Relaxed structures: GaAl4Sb5

In GaAl4Sb5, one Sb atom in 15 (next to 2 Al and 2 Ga) was replaced by Si or Ge. All runs used one cell of 30 atoms, in which the atoms and the lattice relaxed.

GaAl4Sb5 (Cm), relaxed in r2SCAN (VASP):
{"group": "Cm", "cell": {"a": 7.559, "b": 21.836, "c": 4.365, "beta": 125.24}, "sites": [["Al", "4b", 0.0005, 0.1997, 0.0005], ["Al", "4b", 0.4999, 0.0996, 0.9999], ["Ga", "2a", 0.4994, 0.5, 0.9994], ["Sb", "2a", 0.2476, 0, 0.7476], ["Sb", "4b", 0.2503, 0.4005, 0.7502], ["Sb", "4b", 0.2509, 0.2001, 0.7508]]}

Si substituting for Sb (next to 2 Al and 2 Ga) in GaAl4Sb5 (Cm), 1 in 15, relaxed in r2SCAN (VASP):
30
Lattice="-6.1516 0 4.3482 6.1139 0 8.643 -3.0758 10.8733 2.1741" pbc="T T T"
Sb 1.489 0 2.131
Ga -0.028 0 4.33
Sb -1.571 2.152 4.308
Al -0.026 4.332 4.316
Sb -1.535 6.535 4.336
Sb 1.49 0 6.536
Al -3.079 2.142 6.507
Al 3.058 2.158 6.49
Sb -4.611 4.338 6.51
Sb 1.515 4.342 6.497
Al -3.102 6.541 6.49
Sb -4.647 8.721 6.482
Sb -1.523 2.125 8.685
Sb 4.594 2.122 8.675
Al -0.036 4.338 8.668
Sb -1.561 6.532 8.671
Al -6.155 8.732 8.682
Al -0.018 8.715 8.664
Ga 0.098 0 8.842
Si 1.506 0 10.833
Al 2.929 2.003 10.791
Sb 1.528 4.31 10.83
Al -3.111 6.536 10.842
Al 3.017 6.536 10.804
Sb 1.518 8.751 10.849
Sb -4.599 8.749 10.859
Ga 0.065 0 12.791
Al -0.058 4.337 12.978
Sb -1.548 6.563 13.004
Al -0.147 8.871 12.965

Si substituting for Sb (next to 2 Al and 2 Ga) in GaAl4Sb5 (Cm), 1 in 15, relaxed in PBEsol (VASP):
30
Lattice="-6.1371 0 4.3367 6.0947 0 8.6134 -3.0686 10.8453 2.1683" pbc="T T T"
Sb 1.475 0 2.118
Ga -0.025 0 4.315
Sb -1.568 2.143 4.292
Al -0.028 4.319 4.303
Sb -1.53 6.52 4.323
Sb 1.479 0 6.515
Al -3.074 2.132 6.487
Al 3.049 2.151 6.469
Sb -4.599 4.326 6.492
Sb 1.509 4.33 6.479
Al -3.097 6.526 6.471
Sb -4.636 8.702 6.461
Al -0.041 4.325 8.643
Sb -1.559 6.516 8.647
Al -0.02 8.694 8.637
Sb -1.52 2.112 8.657
Sb 4.58 2.112 8.651
Al -6.142 8.713 8.655
Ga 0.098 0 8.809
Si 1.49 0 10.798
Al 2.915 1.995 10.756
Sb 1.525 4.298 10.798
Al -3.109 6.521 10.811
Al 3.005 6.522 10.768
Sb -4.588 8.733 10.825
Sb 1.511 8.733 10.819
Ga 0.055 0 12.747
Al -0.064 4.324 12.937
Al -0.153 8.851 12.924
Sb -1.544 6.547 12.966

Ge substituting for Sb (next to 2 Al and 2 Ga) in GaAl4Sb5 (Cm), 1 in 15, relaxed in r2SCAN (VASP):
30
Lattice="-6.1578 0 4.3524 6.1202 0 8.6516 -3.0789 10.8827 2.1762" pbc="T T T"
Sb 1.494 0 2.137
Ga -0.027 0 4.333
Sb -1.568 2.156 4.317
Al -0.023 4.338 4.322
Sb -1.538 6.538 4.34
Sb 1.491 0 6.538
Al -3.085 2.147 6.511
Al 3.058 2.161 6.497
Sb -4.617 4.344 6.516
Sb 1.517 4.347 6.505
Al -3.102 6.545 6.499
Sb -4.647 8.726 6.493
Sb -1.531 2.133 8.692
Sb 4.597 2.131 8.681
Al -0.034 4.342 8.676
Sb -1.562 6.536 8.681
Al -6.164 8.736 8.688
Al -0.021 8.722 8.673
Ga 0.077 0 8.828
Ge 1.522 0 10.845
Al 2.945 2.029 10.804
Sb 1.527 4.322 10.841
Al 3.024 6.542 10.815
Al -3.113 6.541 10.852
Sb -4.61 8.75 10.868
Sb 1.518 8.752 10.857
Ga 0.048 0 12.826
Al -0.055 4.34 12.991
Sb -1.552 6.561 13.017
Al -0.134 8.853 12.98

Ge substituting for Sb (next to 2 Al and 2 Ga) in GaAl4Sb5 (Cm), 1 in 15, relaxed in PBEsol (VASP):
30
Lattice="-6.1438 0 4.3413 6.1015 0 8.6227 -3.0719 10.8549 2.1707" pbc="T T T"
Sb 1.479 0 2.124
Ga -0.025 0 4.319
Sb -1.564 2.148 4.302
Al -0.025 4.325 4.31
Sb -1.534 6.523 4.328
Sb 1.481 0 6.517
Al -3.08 2.138 6.492
Al 3.049 2.154 6.476
Sb -4.606 4.332 6.499
Sb 1.511 4.335 6.487
Al -3.097 6.529 6.48
Sb -4.636 8.707 6.473
Al -0.023 8.701 8.646
Sb -1.528 2.12 8.664
Sb 4.584 2.121 8.656
Al -0.04 4.329 8.651
Sb -1.561 6.52 8.657
Al -6.152 8.717 8.663
Ga 0.079 0 8.798
Ge 1.509 0 10.81
Al 2.932 2.023 10.769
Sb 1.524 4.311 10.808
Al -3.112 6.526 10.822
Al 3.012 6.528 10.78
Sb -4.6 8.735 10.835
Sb 1.512 8.734 10.827
Ga 0.041 0 12.782
Al -0.139 8.832 12.94
Al -0.06 4.327 12.95
Sb -1.548 6.544 12.979
